Y4TeSe3F4 (Cm)

This crystal was derived from YSeF (R-3m) by replacing 25% of the Se by Te in an ordered pattern.

Method
We optimised the atoms and lattice with plane-wave r2SCAN in our DFT code, keeping the symmetry. We then ran the hybrid HSE06 (VASP) on the result. For comparison we relaxed it with PBEsol (our DFT code).

Computing times, on virtual CPUs of a shared AMD EPYC server
Method | k-points | One run
r2SCAN (our DFT code) | 6×4×6 | 2.3 min on 1 CPU
PBEsol (our DFT code) | 6×4×6 | 81 s on 1 CPU
DD-RSH-CAM (our DFT code) | 3×2×3 | 2.2 min on 1 CPU
HSE06 (VASP) | 3×2×3 | not given
One run is the wall time to compute the 12-atom cell from scratch, at fixed geometry with those k-points, plus any analysis of its bands, orbitals and charges, which differs between methods. One run of DD-RSH-CAM (our DFT code) leaves out the run for its permittivity.

Spin-orbit coupling is left out of the properties listed below, though the crystal holds Te.

Structure
data_Y4TeSe3F4
_symmetry_space_group_name_H-M 'Cm'
_symmetry_Int_Tables_number 8
_cell_length_a 18.486
_cell_length_b 4.081
_cell_length_c 7.066
_cell_angle_alpha 90
_cell_angle_beta 97.58
_cell_angle_gamma 90
loop_
_atom_site_label
_atom_site_fract_x
_atom_site_fract_y
_atom_site_fract_z
F1 0.4797 0 0.1656
F2 0.9903 0 0.6601
F3 0.0156 0 0.3362
F4 0.5052 0 0.8388
Te1 0.1571 0 0.0543
Se1 0.6637 0 0.5495
Se2 0.3448 0 0.4524
Se3 0.8376 0 0.9422
Y1 0.9921 0 0.999
Y2 0.5035 0 0.501
Y3 0.7587 0 0.259
Y4 0.2517 0 0.7418

Stability
At 0 K, r2SCAN finds no imaginary vibration at the zone centre. Its r2SCAN energy of mixing from YSeF and YTeF in the R-3m structure is +7 meV/atom.

Properties
Property | r2SCAN | HSE06 | PBEsol
Band gap (eV) | 1.52 | 1.94 | 0.97
Formation energy (eV/atom) | −3.099 | n/a | −2.780
Volume per atom (Å³) | 22.02 | n/a | 21.37
Mean static permittivity | 16.2 | n/a | n/a
Bulk modulus (GPa) | n/a | n/a | 69

In r2SCAN the gap is indirect; the valence edge is mainly Te p and Se p; the conduction edge is mainly Y d.